Relaxed structures: In2AsSb

In In2AsSb, every As atom was replaced by N or P. Each began in the structure of In2AsSb, and the atoms and the lattice relaxed within its symmetry.

In2PSb (C222), held on the lattice of In2AsSb, relaxed in PBE (GPAW):
{"group": "C222", "cell": {"a": 3.18, "b": 8.046, "c": 8.061}, "sites": [["In", "4k", 0.25, 0.25, 0.7773], ["P", "2a", 0, 0, 0], ["Sb", "2c", 0, 0.5, 0.5]]}
